Relaxed structures: RhZn2Al6

One point defect at a time was put into RhZn2Al6: Al vacancy (13-fold site); Zn-on-Al antisite (13-fold site); Al vacancy (4-fold site). The perfect cell has 27 atoms. Its lattice was held, and the atoms relaxed.

RhZn2Al6 (P31m), relaxed in r2SCAN:
{"group": "P31m", "cell": {"a": 7.112, "c": 3.135}, "sites": [["Al", "3c", 0, 0.2819, 0.4998], ["Al", "3c", 0, 0.6305, 0], ["Rh", "1a", 0, 0, 0.9999], ["Zn", "2b", "1/3", "2/3", 0.5003]]}

RhZn2Al6 (P31m), relaxed in PBEsol:
{"group": "P31m", "cell": {"a": 7.074, "c": 3.19}, "sites": [["Al", "3c", 0, 0.3711, 0.9999], ["Al", "3c", 0, 0.7213, 0.5002], ["Rh", "1a", 0, 0, 0.0001], ["Zn", "2b", "1/3", "2/3", 0.4997]]}

RhZn2Al6 (P31m), relaxed in r2SCAN+D3(BJ):
{"group": "P31m", "cell": {"a": 7.084, "c": 3.096}, "sites": [["Al", "3c", 0, 0.2834, 0.4998], ["Al", "3c", 0, 0.6302, 0.9999], ["Rh", "1a", 0, 0, 0], ["Zn", "2b", "1/3", "2/3", 0.5004]]}

A neutral Al vacancy (13-fold site) in RhZn2Al6 (P31m), 27-atom cell, relaxed in r2SCAN:
26
Lattice="7.1123 0 3.1354 -3.5561 6.1594 3.1354 -3.5561 -6.1594 3.1354" pbc="T T T"
Al -0.857 -1.531 1.547
Al 1.754 -0.024 1.547
Al -0.894 1.548 1.604
Al -2.239 3.878 2.994
Al -2.272 -3.886 3.07
Al 4.502 0.025 3.07
Al -2.582 -0.085 3.228
Al 1.365 2.193 3.228
Al 1.296 -2.244 3.267
Rh 0.009 -0.016 3.401
Al -5.087 -0.05 4.549
Al 2.587 4.38 4.549
Al 2.487 -4.308 4.647
Zn -0.08 -4.175 4.66
Zn -3.547 -2.145 4.737
Zn 3.655 -2.019 4.66
Al -1.063 1.841 4.738
Zn 3.631 1.999 4.737
Zn -3.598 2.125 4.69
Zn -0.041 4.179 4.69
Al -0.958 -1.801 4.888
Al 2.039 -0.071 4.888
Al -2.664 0.012 6.248
Al 1.322 2.313 6.248
Rh -0.08 0.138 6.274
Rh -0.004 0.007 9.145

A neutral Al vacancy (13-fold site) in RhZn2Al6 (P31m), 27-atom cell, relaxed in PBEsol:
26
Lattice="7.0741 0 3.1903 -3.537 6.1263 3.1903 -3.537 -6.1263 3.1903" pbc="T T T"
Al -0.837 -1.505 1.578
Al 1.722 -0.028 1.578
Al -0.877 1.518 1.622
Al -2.221 3.847 3.044
Al -2.237 -3.867 3.13
Al 4.467 0.004 3.13
Al 1.294 -2.241 3.327
Al -2.571 -0.081 3.283
Al 1.355 2.186 3.283
Rh 0.006 -0.01 3.472
Al -5.074 -0.06 4.612
Al 2.589 4.364 4.612
Al 2.477 -4.29 4.747
Zn -0.083 -4.161 4.768
Zn -3.523 -2.141 4.803
Zn 3.645 -2.009 4.768
Al -1.059 1.835 4.824
Zn 3.615 1.981 4.803
Zn -3.585 2.121 4.76
Zn -0.044 4.165 4.76
Al -0.936 -1.78 4.986
Al 2.01 -0.08 4.986
Al -2.674 0.022 6.35
Al 1.318 2.327 6.35
Rh -0.087 0.15 6.385
Rh -0.002 0.004 9.295

A neutral Al vacancy (13-fold site) in RhZn2Al6 (P31m), 27-atom cell, relaxed in r2SCAN+D3(BJ):
26
Lattice="7.0841 0 3.0964 -3.542 6.135 3.0964 -3.542 -6.135 3.0964" pbc="T T T"
Al -0.88 -1.577 1.53
Al 1.806 -0.026 1.53
Al -0.916 1.587 1.576
Al -2.248 -3.868 3.046
Al 4.474 0.013 3.046
Al -2.223 3.851 2.955
Al 1.296 -2.245 3.226
Al -2.583 -0.063 3.17
Al 1.346 2.205 3.17
Rh 0.008 -0.014 3.319
Al -5.066 -0.052 4.505
Al 2.578 4.362 4.505
Al 2.48 -4.296 4.612
Zn -0.064 -4.144 4.627
Zn 3.621 -2.016 4.627
Zn -3.576 2.101 4.635
Zn -0.032 4.148 4.635
Zn -3.534 -2.12 4.652
Al -1.056 1.83 4.672
Zn 3.603 2 4.652
Al -0.958 -1.786 4.809
Al 2.026 -0.063 4.809
Al -2.658 0.008 6.177
Rh -0.078 0.134 6.197
Al 1.323 2.306 6.177
Rh 0 0 9.068

A neutral Zn-on-Al antisite (13-fold site) in RhZn2Al6 (P31m), 27-atom cell, relaxed in r2SCAN:
27
Lattice="7.1123 0 3.1354 -3.5561 6.1594 3.1354 -3.5561 -6.1594 3.1354" pbc="T T T"
Al -0.898 -1.574 1.561
Al 1.812 -0.01 1.561
Al -0.911 1.578 1.567
Al -2.239 -3.896 3.079
Al 4.494 -0.009 3.079
Al -2.24 3.88 3.054
Al 1.297 -2.247 3.21
Al -2.587 -0.008 3.201
Al 1.301 2.236 3.201
Rh 0.002 -0.004 3.349
Al -5.065 -0.012 4.609
Al 2.543 4.38 4.609
Al 2.517 -4.36 4.656
Zn -0.059 -4.163 4.702
Zn -3.56 -2.123 4.694
Zn 3.635 -2.031 4.702
Zn 3.618 2.022 4.694
Zn -3.575 2.119 4.701
Zn -0.048 4.156 4.701
Al -1.015 -1.786 4.807
Al 2.055 -0.014 4.807
Al -1.044 1.808 4.768
Zn 1.327 -2.298 6.252
Al -2.654 0.005 6.269
Rh -0.03 0.052 6.273
Al 1.323 2.301 6.269
Rh 0.003 -0.005 9.199

A neutral Zn-on-Al antisite (13-fold site) in RhZn2Al6 (P31m), 27-atom cell, relaxed in PBEsol:
27
Lattice="7.0741 0 3.1903 -3.537 6.1263 3.1903 -3.537 -6.1263 3.1903" pbc="T T T"
Al -0.867 -1.526 1.593
Al 1.755 -0.012 1.593
Al -0.88 1.525 1.588
Al -2.21 -3.873 3.131
Al 4.46 -0.022 3.131
Al -2.222 3.849 3.097
Al 1.293 -2.239 3.28
Al -2.575 0 3.262
Al 1.287 2.23 3.262
Rh 0.001 -0.003 3.441
Al 2.505 -4.338 4.736
Al -5.041 -0.015 4.672
Al 2.533 4.359 4.672
Zn -0.066 -4.151 4.805
Zn -3.547 -2.127 4.757
Zn 3.628 -2.018 4.805
Zn 3.616 2.009 4.757
Zn -3.561 2.121 4.776
Zn -0.056 4.144 4.776
Al -1.008 -1.773 4.904
Al 2.04 -0.013 4.904
Al -1.038 1.798 4.866
Zn 1.327 -2.298 6.36
Al -2.666 0.011 6.378
Rh -0.032 0.056 6.384
Al 1.323 2.314 6.378
Rh 0.004 -0.008 9.328

A neutral Zn-on-Al antisite (13-fold site) in RhZn2Al6 (P31m), 27-atom cell, relaxed in r2SCAN+D3(BJ):
27
Lattice="7.0841 0 3.0964 -3.542 6.135 3.0964 -3.542 -6.135 3.0964" pbc="T T T"
Al -0.99 -1.729 1.544
Al 1.992 -0.008 1.544
Al -1.002 1.736 1.54
Al -2.224 -3.869 3.092
Al 1.31 -2.269 3.108
Al -2.611 -0.008 3.102
Rh 0.001 -0.001 3.112
Al 4.462 -0.008 3.092
Al 1.312 2.257 3.102
Al -2.229 3.86 3.076
Zn -0.01 -4.1 4.646
Zn -3.528 -2.049 4.646
Zn 3.555 -2.041 4.646
Al -5.079 -0.012 4.615
Al -1.013 1.754 4.64
Zn -3.547 2.049 4.643
Zn 3.538 2.031 4.646
Zn -0.001 4.096 4.643
Al 2.55 4.393 4.615
Al 2.525 -4.374 4.658
Al -0.983 -1.736 4.678
Al 1.995 -0.016 4.678
Zn 1.318 -2.283 6.2
Al -2.628 0.008 6.191
Rh -0.026 0.044 6.2
Al 1.307 2.28 6.191
Rh 0.002 -0.004 9.267

A neutral Al vacancy (4-fold site) in RhZn2Al6 (P31m), 27-atom cell, relaxed in r2SCAN:
26
Lattice="7.1123 0 3.1354 -3.5561 6.1594 3.1354 -3.5561 -6.1594 3.1354" pbc="T T T"
Al -0.959 -1.716 1.567
Al 1.966 -0.027 1.567
Al -2.238 3.876 3.017
Al -2.555 0.077 3.06
Al 1.211 2.251 3.06
Al -2.285 -3.923 3.205
Al 1.335 -2.312 3.167
Rh 0.032 -0.056 3.177
Al 4.54 0.017 3.205
Zn -3.572 -2.044 4.642
Zn -3.55 2.079 4.65
Zn 3.557 2.072 4.642
Zn -0.026 4.114 4.65
Al 2.569 -4.449 4.716
Al -1.013 -1.745 4.724
Al -5.102 0.038 4.689
Al 2.018 0.005 4.724
Al -0.999 1.73 4.694
Al 2.518 4.437 4.689
Zn 0.014 -4.121 4.816
Zn 3.562 -2.072 4.816
Al -2.653 0.04 6.265
Rh -0.002 0.003 6.269
Al 1.292 2.317 6.265
Al 1.312 -2.273 6.359
Rh 0.021 -0.036 9.376

A neutral Al vacancy (4-fold site) in RhZn2Al6 (P31m), 27-atom cell, relaxed in PBEsol:
26
Lattice="7.0741 0 3.1903 -3.537 6.1263 3.1903 -3.537 -6.1263 3.1903" pbc="T T T"
Al -0.954 -1.719 1.602
Al 1.965 -0.033 1.602
Al -2.544 0.103 3.077
Al 1.183 2.254 3.077
Al -2.211 3.829 3.07
Al 1.338 -2.317 3.22
Rh 0.033 -0.057 3.202
Rh -3.512 6.082 3.202
Al -2.278 -3.901 3.284
Al 4.517 0.022 3.284
Zn -3.554 -2.015 4.701
Zn -3.532 2.048 4.75
Zn 3.522 2.07 4.701
Zn -0.007 4.083 4.75
Al 2.571 -4.452 4.82
Al -0.995 -1.705 4.793
Al -5.114 0.034 4.783
Al 1.974 0.009 4.793
Al -0.981 1.699 4.761
Al 2.528 4.446 4.783
Zn 0.017 -4.093 4.903
Zn 3.536 -2.061 4.903
Al -2.646 0.039 6.382
Rh -0.006 0.01 6.371
Al 1.29 2.311 6.382
Al 1.311 -2.271 6.466

A neutral Al vacancy (4-fold site) in RhZn2Al6 (P31m), 27-atom cell, relaxed in r2SCAN+D3(BJ):
26
Lattice="7.0841 0 3.0964 -3.542 6.135 3.0964 -3.542 -6.135 3.0964" pbc="T T T"
Al -0.967 -1.719 1.549
Al 1.972 -0.022 1.549
Al -2.551 0.078 3.026
Al 1.208 2.249 3.026
Al -2.227 3.856 2.987
Al 1.328 -2.299 3.125
Rh 0.028 -0.048 3.132
Al -2.275 -3.903 3.162
Al 4.518 0.018 3.162
Zn -3.561 -2.043 4.587
Al -5.071 0.034 4.632
Al -1 1.733 4.636
Zn -3.538 2.072 4.599
Zn 3.55 2.062 4.587
Zn -0.025 4.1 4.599
Al 2.506 4.409 4.632
Al 2.554 -4.424 4.657
Zn 0.014 -4.102 4.748
Zn 3.546 -2.063 4.748
Al -1.016 -1.746 4.66
Al 2.02 0.007 4.66
Al -2.643 0.034 6.186
Rh -0.001 0.001 6.189
Al 1.292 2.306 6.186
Al 1.31 -2.269 6.273
Rh 0.019 -0.032 9.264
